Relaxed structures: CoPt3

In CoPt3, one Pt atom in 24 was replaced by Na or Zr. All runs used one cell of 32 atoms, in which the atoms and the lattice relaxed.

Na substituting for Pt in CoPt3 (Pm-3m), 1 in 24, spin-polarized, relaxed in PBEsol:
{"group": "P4/mmm", "cell": {"a": 7.656, "c": 7.685}, "sites": [["Co", "4j", 0.2545, 0.2545, 0], ["Co", "4k", 0.2493, 0.2493, 0.5], ["Na", "1a", 0, 0, 0], ["Pt", "1b", 0, 0, 0.5], ["Pt", "1c", 0.5, 0.5, 0], ["Pt", "1d", 0.5, 0.5, 0.5], ["Pt", "2e", 0, 0.5, 0.5], ["Pt", "2f", 0, 0.5, 0], ["Pt", "8s", 0, 0.2496, 0.2502], ["Pt", "8t", 0.2492, 0.5, 0.2506]]}

Na substituting for Pt in CoPt3 (Pm-3m), 1 in 24, spin-polarized, relaxed in r2SCAN:
{"group": "P4/mmm", "cell": {"a": 7.742, "c": 7.757}, "sites": [["Co", "4j", 0.2541, 0.2541, 0], ["Co", "4k", 0.2498, 0.2498, 0.5], ["Na", "1a", 0, 0, 0], ["Pt", "1b", 0, 0, 0.5], ["Pt", "1c", 0.5, 0.5, 0], ["Pt", "1d", 0.5, 0.5, 0.5], ["Pt", "2e", 0, 0.5, 0.5], ["Pt", "2f", 0, 0.5, 0], ["Pt", "8s", 0, 0.2491, 0.2506], ["Pt", "8t", 0.2492, 0.5, 0.2505]]}

Zr substituting for Pt in CoPt3 (Pm-3m), 1 in 24, spin-polarized, relaxed in PBEsol:
{"group": "P4/mmm", "cell": {"a": 7.674, "c": 7.705}, "sites": [["Co", "4j", 0.2556, 0.2556, 0], ["Co", "4k", 0.2493, 0.2493, 0.5], ["Pt", "1b", 0, 0, 0.5], ["Pt", "1c", 0.5, 0.5, 0], ["Pt", "1d", 0.5, 0.5, 0.5], ["Pt", "2e", 0, 0.5, 0.5], ["Pt", "2f", 0, 0.5, 0], ["Pt", "8s", 0, 0.2502, 0.2482], ["Pt", "8t", 0.2493, 0.5, 0.2515], ["Zr", "1a", 0, 0, 0]]}

Zr substituting for Pt in CoPt3 (Pm-3m), 1 in 24, spin-polarized, relaxed in r2SCAN:
{"group": "P4/mmm", "cell": {"a": 7.757, "c": 7.793}, "sites": [["Co", "4j", 0.2566, 0.2566, 0], ["Co", "4k", 0.2497, 0.2497, 0.5], ["Pt", "1b", 0, 0, 0.5], ["Pt", "1c", 0.5, 0.5, 0], ["Pt", "1d", 0.5, 0.5, 0.5], ["Pt", "2e", 0, 0.5, 0.5], ["Pt", "2f", 0, 0.5, 0], ["Pt", "8s", 0, 0.25, 0.2471], ["Pt", "8t", 0.2493, 0.5, 0.2515], ["Zr", "1a", 0, 0, 0]]}
